Crystal record: ZrSnSi4C2Ge4 (Pmm2)

This crystal was derived from SnSi2CGe2 (Imm2; itself made from SiGe by substitution) by making a 1 + 1 superlattice of Sn and Zr (001) planes (on the ordered crystal's own axes).

Method
Structure relaxed by PBEsol in the program VASP. Relaxed separately: the machine-learned potential SevenNet-0 and PBE (GPAW).

Computing times, on virtual CPUs of a shared server
Method | k-points | One run
PBEsol (VASP) | 8×8×2 | not given
PBE (GPAW) | 8×8×2 | 2.7 min on 8 CPUs
TPSS (VASP) | 8×8×2 | not given
SevenNet-0 | n/a | under 1 s on 1 CPU
One run is the wall time to compute the 12-atom cell from scratch, at fixed geometry with those k-points, plus any analysis of its bands, orbitals and charges, which differs between methods.

The density of states is a broadened average over interpolated bands, and can be 20% or more from the value at the Fermi level itself. The formation energy's elemental references include diamond-cubic C.

Structure
The crystal is orthorhombic (Pmm2). Its primitive cell in POSCAR format:
ZrSnSi4C2Ge4
1.0
3.2899 0 0
0 3.8972 0
0 0 17.5351
C Si Ge Zr Sn
2 4 4 1 1
Direct
0 0.5 0.0936
0.5 0 0.597
0.5 0.5 0.1433
0 0 0.6543
0 0 0.3302
0.5 0.5 0.8306
0.5 0 0.231
0 0.5 0.7332
0 0.5 0.4067
0.5 0 0.9079
0 0 0.0398
0.5 0.5 0.5323

Properties
Property | Method and value
Formation energy (eV/atom) | PBEsol gives 0.229, SevenNet-0 gives 0.166, PBE gives 0.245
Volume per atom (Å³) | PBEsol gives 18.74, SevenNet-0 gives 19.09, PBE gives 19.42
Bulk modulus (GPa) | SevenNet-0 gives 88
Density of states within 0.4 eV of E_F (states/eV per atom) | PBEsol gives 0.33, PBE gives 0.34

It has no band gap in PBEsol. With 11×10×3 k-points in place of 8×8×2, PBEsol gives a density of states within 0.4 eV of E_F of 0.36 states/eV per atom.

Stability
At 0 K, local-orbital PBE in the program CP2K finds it unstable against strain. In PBEsol it is unstable against its elements.